Relaxed structures: Co2RhNi3Zn6

In Co2RhNi3Zn6, every Zn atom was replaced by Mg, Sc or Cd. Each began in the structure of Co2RhNi3Zn6, and the atoms and the lattice relaxed within its symmetry.

Co2RhNi3Mg6 (Immm), relaxed in PBEsol:
{"group": "Immm", "cell": {"a": 4.259, "b": 6.018, "c": 12.776}, "sites": [["Co", "4j", 0, 0.5, 0.3329], ["Mg", "4h", 0, 0.2537, 0.5], ["Mg", "8l", 0, 0.2481, 0.1678], ["Ni", "2a", 0, 0, 0], ["Ni", "4i", 0, 0, 0.3331], ["Rh", "2d", 0, 0.5, 0]]}

Co2RhNi3Mg6 (Immm), relaxed in HSE06:
{"group": "Immm", "cell": {"a": 4.259, "b": 6.034, "c": 12.781}, "sites": [["Co", "4j", 0, 0.5, 0.3328], ["Mg", "4h", 0, 0.254, 0.5], ["Mg", "8l", 0, 0.2479, 0.1676], ["Ni", "2a", 0, 0, 0], ["Ni", "4i", 0, 0, 0.3325], ["Rh", "2d", 0, 0.5, 0]]}

Co2RhNi3Sc6 (Immm), relaxed in PBEsol:
{"group": "Immm", "cell": {"a": 4.417, "b": 6.222, "c": 13.24}, "sites": [["Co", "4j", 0, 0.5, 0.3336], ["Ni", "2a", 0, 0, 0], ["Ni", "4i", 0, 0, 0.3347], ["Rh", "2d", 0, 0.5, 0], ["Sc", "4h", 0, 0.2558, 0.5], ["Sc", "8l", 0, 0.2472, 0.169]]}

Co2RhNi3Sc6 (Immm), relaxed in HSE06:
{"group": "Immm", "cell": {"a": 4.459, "b": 6.261, "c": 13.373}, "sites": [["Co", "4j", 0, 0.5, 0.3338], ["Ni", "2a", 0, 0, 0], ["Ni", "4i", 0, 0, 0.3331], ["Rh", "2d", 0, 0.5, 0], ["Sc", "4h", 0, 0.2548, 0.5], ["Sc", "8l", 0, 0.2476, 0.1688]]}

Co2RhNi3Cd6 (Immm), spin-polarized, relaxed in PBEsol:
{"group": "Immm", "cell": {"a": 4.35, "b": 6.166, "c": 13.045}, "sites": [["Cd", "4h", 0, 0.2584, 0.5], ["Cd", "8l", 0, 0.2459, 0.1694], ["Co", "4j", 0, 0.5, 0.3327], ["Ni", "2a", 0, 0, 0], ["Ni", "4i", 0, 0, 0.3357], ["Rh", "2d", 0, 0.5, 0]]}

Co2RhNi3Cd6 (Immm), spin-polarized, relaxed in HSE06 (doubtful):
{"group": "Immm", "cell": {"a": 4.511, "b": 6.245, "c": 13.59}, "sites": [["Cd", "4h", 0, 0.2462, 0.5], ["Cd", "8l", 0, 0.2531, 0.1686], ["Co", "4j", 0, 0.5, 0.334], ["Ni", "2a", 0, 0, 0], ["Ni", "4i", 0, 0, 0.3338], ["Rh", "2d", 0, 0.5, 0]]}

Co2RhNi3Cd6 (Immm), held on the lattice of Co2RhNi3Zn6, relaxed in r2SCAN:
{"group": "Immm", "cell": {"a": 4.053, "b": 5.743, "c": 12.161}, "sites": [["Cd", "4h", 0, 0.2607, 0.5], ["Cd", "8l", 0, 0.2447, 0.1703], ["Co", "4j", 0, 0.5, 0.3325], ["Ni", "2a", 0, 0, 0], ["Ni", "4i", 0, 0, 0.3368], ["Rh", "2d", 0, 0.5, 0]]}

Co2RhNi3Cd6 (Immm), held on the lattice of Co2RhNi3Zn6, relaxed in PBEsol:
{"group": "Immm", "cell": {"a": 4.043, "b": 5.725, "c": 12.127}, "sites": [["Cd", "4h", 0, 0.261, 0.5], ["Cd", "8l", 0, 0.2446, 0.1703], ["Co", "4j", 0, 0.5, 0.3324], ["Ni", "2a", 0, 0, 0], ["Ni", "4i", 0, 0, 0.3371], ["Rh", "2d", 0, 0.5, 0]]}

Co2RhNi3Cd6 (Immm), held on the lattice of Co2RhNi3Zn6, relaxed in HSE06:
{"group": "Immm", "cell": {"a": 4.072, "b": 5.775, "c": 12.224}, "sites": [["Cd", "4h", 0, 0.2604, 0.5], ["Cd", "8l", 0, 0.2449, 0.1701], ["Co", "4j", 0, 0.5, 0.3326], ["Ni", "2a", 0, 0, 0], ["Ni", "4i", 0, 0, 0.3366], ["Rh", "2d", 0, 0.5, 0]]}
